Relaxed structures: Fe2AlB2

Films of Fe2AlB2 with (100) faces were cut to different thicknesses. Each has the bulk's composition, and bare surfaces. The in-plane lattice was held at the bulk's, and all atoms relaxed.

The (100) surface of Fe2AlB2 (Cmmm), 4.3 Å film, spin-polarized, relaxed in PBEsol (GPAW):
15
Lattice="11.0058 0 0 0 2.8129 0 0 0 15.8946" pbc="T T F"
B 3.206 0 6.472
Al 5.503 0 6.539
B 7.8 0 6.472
Fe 1.742 1.406 6.605
Fe 9.264 1.406 6.605
Al 0 0 7.947
B 2.266 0 7.947
B 8.74 0 7.947
Fe 3.933 1.406 7.947
Fe 7.073 1.406 7.947
Fe 1.742 1.406 9.289
Fe 9.264 1.406 9.289
B 3.206 0 9.423
Al 5.503 0 9.356
B 7.8 0 9.423

The (100) surface of Fe2AlB2 (Cmmm), 5.8 Å film, spin-polarized, relaxed in PBEsol (GPAW):
20
Lattice="11.0058 0 0 0 2.8129 0 0 0 17.3419" pbc="T T F"
B 3.266 0 6.493
B 7.74 0 6.493
Fe 1.789 1.406 6.574
Fe 9.217 1.406 6.574
Al 5.503 0 6.664
Al 0 0 7.713
B 2.268 0 7.925
B 8.738 0 7.925
Fe 3.904 1.406 8.01
Fe 7.101 1.406 8.01
Fe 1.599 1.406 9.332
Fe 9.407 1.406 9.332
B 3.235 0 9.417
B 7.771 0 9.417
Al 5.503 0 9.629
Al 0 0 10.678
B 2.237 0 10.849
B 8.769 0 10.849
Fe 3.714 1.406 10.768
Fe 7.292 1.406 10.768

The (100) surface of Fe2AlB2 (Cmmm), 7.2 Å film, spin-polarized, relaxed in PBEsol (GPAW):
25
Lattice="11.0058 0 0 0 2.8129 0 0 0 18.7892" pbc="T T F"
B 3.217 0 6.466
Al 5.503 0 6.54
B 7.789 0 6.466
Fe 1.749 1.406 6.628
Fe 9.257 1.406 6.628
Al 0 0 7.835
B 2.261 0 7.94
B 8.745 0 7.94
Fe 3.911 1.406 7.974
Fe 7.095 1.406 7.974
B 3.252 0 9.395
Al 5.503 0 9.395
B 7.754 0 9.395
Fe 1.651 1.406 9.395
Fe 9.355 1.406 9.395
B 2.261 0 10.849
B 8.745 0 10.849
Fe 3.911 1.406 10.815
Fe 7.095 1.406 10.815
Al 0 0 10.954
Al 5.503 0 12.249
Fe 1.749 1.406 12.161
Fe 9.257 1.406 12.161
B 3.217 0 12.324
B 7.789 0 12.324

The (100) surface of Fe2AlB2 (Cmmm), 8.7 Å film, spin-polarized, relaxed in PBEsol (GPAW):
30
Lattice="11.0058 0 0 0 2.8129 0 0 0 20.2364" pbc="T T F"
B 3.285 0 6.476
B 7.721 0 6.476
Al 5.503 0 6.563
Fe 1.804 1.406 6.606
Fe 9.202 1.406 6.606
Al 0 0 7.734
B 2.299 0 7.923
B 8.707 0 7.923
Fe 3.948 1.406 8.033
Fe 7.058 1.406 8.033
B 3.26 0 9.407
B 7.746 0 9.407
Fe 1.657 1.406 9.366
Fe 9.349 1.406 9.366
Al 5.503 0 9.507
Al 0 0 10.729
B 2.243 0 10.829
B 8.763 0 10.829
Fe 3.846 1.406 10.87
Fe 7.16 1.406 10.87
Fe 1.555 1.406 12.204
Fe 9.451 1.406 12.204
B 3.204 0 12.313
B 7.802 0 12.313
Al 5.503 0 12.502
Fe 3.699 1.406 13.631
Fe 7.307 1.406 13.631
Al 0 0 13.674
B 2.218 0 13.76
B 8.788 0 13.76
